Relaxed structures: InAlPAs

Shear strain was applied to InAlPAs between [100] and [001]. The strain is the decrease of the right angle between them, in hundredths of a radian. Indices refer to the conventional cell of the ordered crystal (Pmm2). On the tetragonal axes of the simpler crystal in which P and As aren't told apart, [001] is of the type <001> and [100] is of the type <100>. Only the atoms relaxed in the strained cells.

InAlPAs (Pmm2), relaxed in PBEsol+D3(BJ) (Quantum ESPRESSO):
{"group": "Pmm2", "cell": {"a": 4.029, "b": 4.056, "c": 5.713}, "sites": [["Al", "1b", 0, 0.5, 0.7416], ["As", "1a", 0, 0, 0.9779], ["In", "1c", 0.5, 0, 0.2594], ["P", "1d", 0.5, 0.5, 0.5211]]}

InAlPAs (Pmm2), +1.5% shear strain between [100] and [001], relaxed in PBEsol (VASP):
{"group": "Pm", "cell": {"a": 4.068, "b": 4.094, "c": 5.771, "beta": 90.86}, "sites": [["Al", "1b", 0.001, 0.5, 0.7418], ["As", "1a", 0.9984, 0, 0.9782], ["In", "1a", 0.5024, 0, 0.2591], ["P", "1b", 0.4982, 0.5, 0.5208]]}

InAlPAs (Pmm2), +1.5% shear strain between [100] and [001], relaxed in PBEsol+D3(BJ) (Quantum ESPRESSO):
{"group": "Pm", "cell": {"a": 4.029, "b": 4.056, "c": 5.713, "beta": 90.86}, "sites": [["Al", "1b", 0.001, 0.5, 0.7417], ["As", "1a", 0.9983, 0, 0.9778], ["In", "1a", 0.5027, 0, 0.2594], ["P", "1b", 0.498, 0.5, 0.5211]]}

InAlPAs (Pmm2), +1.5% shear strain between [100] and [001], relaxed in rSCAN (GPAW):
{"group": "Pm", "cell": {"a": 4.068, "b": 4.096, "c": 5.785, "beta": 90.86}, "sites": [["Al", "1b", 0.0008, 0.5, 0.7423], ["As", "1a", 0.9985, 0, 0.9778], ["In", "1a", 0.5024, 0, 0.2587], ["P", "1b", 0.4982, 0.5, 0.5212]]}

InAlPAs (Pmm2), +3% shear strain between [100] and [001], relaxed in PBEsol (VASP):
{"group": "Pm", "cell": {"a": 4.068, "b": 4.094, "c": 5.771, "beta": 91.72}, "sites": [["Al", "1b", 0.002, 0.5, 0.7419], ["As", "1a", 0.9967, 0, 0.9782], ["In", "1a", 0.5048, 0, 0.2592], ["P", "1b", 0.4964, 0.5, 0.5208]]}

InAlPAs (Pmm2), +3% shear strain between [100] and [001], relaxed in PBEsol+D3(BJ) (Quantum ESPRESSO):
{"group": "Pm", "cell": {"a": 4.03, "b": 4.056, "c": 5.714, "beta": 91.72}, "sites": [["Al", "1b", 0.002, 0.5, 0.7417], ["As", "1a", 0.9967, 0, 0.9778], ["In", "1a", 0.5053, 0, 0.2595], ["P", "1b", 0.496, 0.5, 0.521]]}

InAlPAs (Pmm2), +3% shear strain between [100] and [001], relaxed in rSCAN (GPAW):
{"group": "Pm", "cell": {"a": 4.068, "b": 4.096, "c": 5.785, "beta": 91.72}, "sites": [["Al", "1b", 0.0016, 0.5, 0.7423], ["As", "1a", 0.9971, 0, 0.9778], ["In", "1a", 0.5049, 0, 0.2588], ["P", "1b", 0.4964, 0.5, 0.5211]]}

InAlPAs (Pmm2), +4.5% shear strain between [100] and [001], relaxed in PBEsol (VASP):
{"group": "Pm", "cell": {"a": 4.069, "b": 4.094, "c": 5.772, "beta": 92.58}, "sites": [["Al", "1b", 0.0032, 0.5, 0.7419], ["As", "1a", 0.995, 0, 0.9781], ["In", "1a", 0.5071, 0, 0.2594], ["P", "1b", 0.4947, 0.5, 0.5207]]}

InAlPAs (Pmm2), +4.5% shear strain between [100] and [001], relaxed in PBEsol+D3(BJ) (Quantum ESPRESSO):
{"group": "Pm", "cell": {"a": 4.03, "b": 4.056, "c": 5.714, "beta": 92.58}, "sites": [["Al", "1b", 0.003, 0.5, 0.7418], ["As", "1a", 0.995, 0, 0.9777], ["In", "1a", 0.508, 0, 0.2597], ["P", "1b", 0.4939, 0.5, 0.5209]]}

InAlPAs (Pmm2), +4.5% shear strain between [100] and [001], relaxed in rSCAN (GPAW):
{"group": "Pm", "cell": {"a": 4.069, "b": 4.096, "c": 5.786, "beta": 92.58}, "sites": [["Al", "1b", 0.0024, 0.5, 0.7424], ["As", "1a", 0.9957, 0, 0.9776], ["In", "1a", 0.5073, 0, 0.2589], ["P", "1b", 0.4946, 0.5, 0.521]]}
